Relaxed structures: Pb5S2Se3

In Pb5S2Se3, every Pb atom was replaced by Cd or Sn. Each began in the structure of Pb5S2Se3, and the atoms and the lattice relaxed within its symmetry.

Pb5S2Se3 (C2/m), relaxed in PBEsol (VASP):
{"group": "C2/m", "cell": {"a": 14.121, "b": 4.26, "c": 10.429, "beta": 119.49}, "sites": [["Pb", "2b", 0, 0.5, 0], ["Pb", "4i", 0.0973, 0, 0.3933], ["Pb", "4i", 0.1985, 0.5, 0.8092], ["S", "4i", 0.0983, 0, 0.903], ["Se", "2d", 0, 0.5, 0.5], ["Se", "4i", 0.2046, 0.5, 0.2995]]}

Pb5S2Se3 (C2/m), relaxed in LAK (VASP):
{"group": "C2/m", "cell": {"a": 14.619, "b": 4.409, "c": 10.796, "beta": 119.51}, "sites": [["Pb", "2b", 0, 0.5, 0], ["Pb", "4i", 0.0972, 0, 0.3941], ["Pb", "4i", 0.1997, 0.5, 0.8091], ["S", "4i", 0.0987, 0, 0.9031], ["Se", "2d", 0, 0.5, 0.5], ["Se", "4i", 0.2037, 0.5, 0.2989]]}

Pb5S2Se3 (C2/m), relaxed in PBE (SIESTA):
{"group": "C2/m", "cell": {"a": 14.435, "b": 4.359, "c": 10.659, "beta": 119.46}, "sites": [["Pb", "2b", 0, 0.5, 0], ["Pb", "4i", 0.0974, 0, 0.3935], ["Pb", "4i", 0.1984, 0.5, 0.8093], ["S", "4i", 0.0983, 0, 0.9027], ["Se", "2d", 0, 0.5, 0.5], ["Se", "4i", 0.2042, 0.5, 0.2991]]}

Cd5S2Se3 (C2/m), relaxed in PBEsol (VASP):
{"group": "C2/m", "cell": {"a": 13.014, "b": 3.915, "c": 9.632, "beta": 119.57}, "sites": [["Cd", "2b", 0, 0.5, 0], ["Cd", "4i", 0.0966, 0, 0.3913], ["Cd", "4i", 0.1976, 0.5, 0.8115], ["S", "4i", 0.1014, 0, 0.9023], ["Se", "2d", 0, 0.5, 0.5], ["Se", "4i", 0.1988, 0.5, 0.2945]]}

Cd5S2Se3 (C2/m), relaxed in PBE (SIESTA):
{"group": "C2/m", "cell": {"a": 13.195, "b": 3.977, "c": 9.768, "beta": 119.61}, "sites": [["Cd", "2b", 0, 0.5, 0], ["Cd", "4i", 0.0963, 0, 0.3907], ["Cd", "4i", 0.1974, 0.5, 0.8124], ["S", "4i", 0.1014, 0, 0.9022], ["Se", "2d", 0, 0.5, 0.5], ["Se", "4i", 0.199, 0.5, 0.2947]]}

Sn5S2Se3 (C2/m), relaxed in PBEsol (VASP):
{"group": "C2/m", "cell": {"a": 13.763, "b": 4.153, "c": 10.148, "beta": 119.44}, "sites": [["S", "4i", 0.0978, 0, 0.9032], ["Se", "2d", 0, 0.5, 0.5], ["Se", "4i", 0.2051, 0.5, 0.2994], ["Sn", "2b", 0, 0.5, 0], ["Sn", "4i", 0.097, 0, 0.3929], ["Sn", "4i", 0.1988, 0.5, 0.8099]]}

Sn5S2Se3 (C2/m), relaxed in LAK (VASP):
{"group": "C2/m", "cell": {"a": 14.332, "b": 4.316, "c": 10.746, "beta": 118.59}, "sites": [["S", "4i", 0.1111, 0, 0.9325], ["Se", "2d", 0, 0.5, 0.5], ["Se", "4i", 0.2095, 0.5, 0.3059], ["Sn", "2b", 0, 0.5, 0], ["Sn", "4i", 0.1048, 0, 0.4215], ["Sn", "4i", 0.2093, 0.5, 0.8214]]}

Sn5S2Se3 (C2/m), relaxed in PBE (SIESTA):
{"group": "C2/m", "cell": {"a": 14.109, "b": 4.257, "c": 10.4, "beta": 119.45}, "sites": [["S", "4i", 0.0978, 0, 0.9028], ["Se", "2d", 0, 0.5, 0.5], ["Se", "4i", 0.2047, 0.5, 0.2989], ["Sn", "2b", 0, 0.5, 0], ["Sn", "4i", 0.0971, 0, 0.393], ["Sn", "4i", 0.1987, 0.5, 0.8101]]}

Sn5S2Se3 (C2/m), held on the lattice of Pb5S2Se3, relaxed in PBEsol (VASP):
{"group": "C2/m", "cell": {"a": 14.121, "b": 4.26, "c": 10.428, "beta": 119.49}, "sites": [["S", "4i", 0.0986, 0, 0.9034], ["Se", "2d", 0, 0.5, 0.5], ["Se", "4i", 0.204, 0.5, 0.2992], ["Sn", "2b", 0, 0.5, 0], ["Sn", "4i", 0.0964, 0, 0.3936], ["Sn", "4i", 0.2007, 0.5, 0.8102]]}

Sn5S2Se3 (C2/m), held on the lattice of Pb5S2Se3, relaxed in PBE (SIESTA):
{"group": "C2/m", "cell": {"a": 14.435, "b": 4.359, "c": 10.658, "beta": 119.46}, "sites": [["S", "4i", 0.0987, 0, 0.903], ["Se", "2d", 0, 0.5, 0.5], ["Se", "4i", 0.2036, 0.5, 0.2988], ["Sn", "2b", 0, 0.5, 0], ["Sn", "4i", 0.0966, 0, 0.3935], ["Sn", "4i", 0.2, 0.5, 0.8104]]}
